Relaxed structures: Zr2Ni

In Zr2Ni, every Zr atom was replaced by Hf or Ta. Each began in the structure of Zr2Ni, and the atoms and the lattice relaxed within its symmetry.

Hf2Ni (I4/mcm), relaxed in PBEsol:
{"group": "I4/mcm", "cell": {"a": 6.349, "c": 5.139}, "sites": [["Hf", "8h", 0.1637, 0.3363, 0.5], ["Ni", "4a", 0, 0, 0.25]]}
